Relaxed structures: Hg3SeTe2

In Hg3SeTe2, one Se atom in 4 was replaced by As, I or Bi. All runs used one cell of 24 atoms, in which the atoms and the lattice relaxed.

Hg3SeTe2 (P3m1), relaxed in LDA (VASP):
{"group": "P3m1", "cell": {"a": 4.482, "c": 10.958}, "sites": [["Hg", "1a", 0, 0, 0.6655], ["Hg", "1b", "1/3", "2/3", 0.3216], ["Hg", "1c", "2/3", "1/3", 0.0124], ["Se", "1b", "1/3", "2/3", 0.0814], ["Te", "1a", 0, 0, 0.4121], ["Te", "1c", "2/3", "1/3", 0.7569]]}

As substituting for Se in Hg3SeTe2 (P3m1), 1 in 4, relaxed in LDA (VASP):
{"group": "P3m1", "cell": {"a": 8.903, "c": 11.025}, "sites": [["As", "1a", 0, 0, 0.0831], ["Hg", "1a", 0, 0, 0.3118], ["Hg", "1b", "1/3", "2/3", 0.017], ["Hg", "1c", "2/3", "1/3", 0.6541], ["Hg", "3d", 0.0061, 0.503, 0.3173], ["Hg", "3d", 0.166, 0.3319, 0.6677], ["Hg", "3d", 0.3185, 0.1593, 0.0164], ["Se", "3d", 0.5012, 0.0023, 0.0799], ["Te", "1b", "1/3", "2/3", 0.7607], ["Te", "1c", "2/3", "1/3", 0.4052], ["Te", "3d", 0.1658, 0.3316, 0.4162], ["Te", "3d", 0.3386, 0.1693, 0.7586]]}

I substituting for Se in Hg3SeTe2 (P3m1), 1 in 4, relaxed in LDA (VASP):
{"group": "P3m1", "cell": {"a": 9.068, "c": 11.063}, "sites": [["Hg", "1a", 0, 0, 0.3544], ["Hg", "1b", "1/3", "2/3", 0.011], ["Hg", "1c", "2/3", "1/3", 0.6665], ["Hg", "3d", 0.1688, 0.3376, 0.6659], ["Hg", "3d", 0.3745, 0.1872, 0.0018], ["Hg", "3d", 0.5027, 0.0054, 0.3223], ["I", "1a", 0, 0, 0.082], ["Se", "3d", 0.0041, 0.5021, 0.0836], ["Te", "1b", "1/3", "2/3", 0.7577], ["Te", "1c", "2/3", "1/3", 0.4141], ["Te", "3d", 0.1703, 0.3406, 0.4127], ["Te", "3d", 0.3324, 0.1662, 0.7518]]}

Bi substituting for Se in Hg3SeTe2 (P3m1), 1 in 4, relaxed in LDA (VASP):
{"group": "P3m1", "cell": {"a": 9.015, "c": 11.028}, "sites": [["Bi", "1a", 0, 0, 0.0847], ["Hg", "1a", 0, 0, 0.3366], ["Hg", "1b", "1/3", "2/3", 0.0138], ["Hg", "1c", "2/3", "1/3", 0.6491], ["Hg", "3d", 0.0053, 0.5026, 0.3195], ["Hg", "3d", 0.1664, 0.3327, 0.6713], ["Hg", "3d", 0.3411, 0.1705, 0.0099], ["Se", "3d", 0.001, 0.5005, 0.0806], ["Te", "1b", "1/3", "2/3", 0.7599], ["Te", "1c", "2/3", "1/3", 0.3996], ["Te", "3d", 0.1685, 0.3371, 0.4177], ["Te", "3d", 0.3406, 0.1703, 0.7531]]}
